Relaxed structures: HfZrO4

Biaxial strain was applied to HfZrO4 in the (010) plane. Positive strain is tensile. Indices refer to the conventional cell of the ordered crystal (Pc). The atoms and the rest of the lattice relaxed, so that the only stress is the imposed one.

HfZrO4 (Pc), -1% biaxial strain in the (010) plane, relaxed in PBEsol (VASP):
{"group": "Pc", "cell": {"a": 4.977, "b": 5.268, "c": 4.997, "beta": 90.37}, "sites": [["Hf", "2a", 0.2707, 0.216, 0.746], ["O", "2a", 0.0754, 0.1183, 0.1096], ["O", "2a", 0.4548, 0.4854, 0.9974], ["O", "2a", 0.5393, 0.0156, 0.4957], ["O", "2a", 0.926, 0.3782, 0.6183], ["Zr", "2a", 0.7336, 0.2825, 0.245]]}

HfZrO4 (Pc), +1% biaxial strain in the (010) plane, relaxed in PBEsol (VASP):
{"group": "Pc", "cell": {"a": 5.078, "b": 5.194, "c": 5.098, "beta": 90.37}, "sites": [["Hf", "2a", 0.2689, 0.2178, 0.7493], ["O", "2a", 0.0687, 0.1131, 0.1002], ["O", "2a", 0.4598, 0.4826, 0.0031], ["O", "2a", 0.534, 0.0179, 0.5007], ["O", "2a", 0.9327, 0.3836, 0.61], ["Zr", "2a", 0.736, 0.2803, 0.2488]]}

HfZrO4 (Pc), +2% biaxial strain in the (010) plane, relaxed in PBEsol (VASP):
{"group": "Pc", "cell": {"a": 5.128, "b": 5.158, "c": 5.148, "beta": 90.37}, "sites": [["Hf", "2a", 0.2682, 0.2184, 0.7503], ["O", "2a", 0.0667, 0.1113, 0.0971], ["O", "2a", 0.4615, 0.4818, 0.0051], ["O", "2a", 0.5321, 0.0186, 0.5025], ["O", "2a", 0.9346, 0.3854, 0.6073], ["Zr", "2a", 0.7369, 0.2795, 0.2498]]}

HfZrO4 (Pc), +2% biaxial strain in the (010) plane, other dimensions held, relaxed in PBEsol (VASP):
{"group": "Pc", "cell": {"a": 5.128, "b": 5.23, "c": 5.148, "beta": 90.37}, "sites": [["Hf", "2a", 0.2676, 0.2179, 0.7515], ["O", "2a", 0.0647, 0.1104, 0.0966], ["O", "2a", 0.4635, 0.4778, 0.0046], ["O", "2a", 0.5303, 0.0225, 0.5022], ["O", "2a", 0.9368, 0.3864, 0.6062], ["Zr", "2a", 0.7371, 0.28, 0.2508]]}
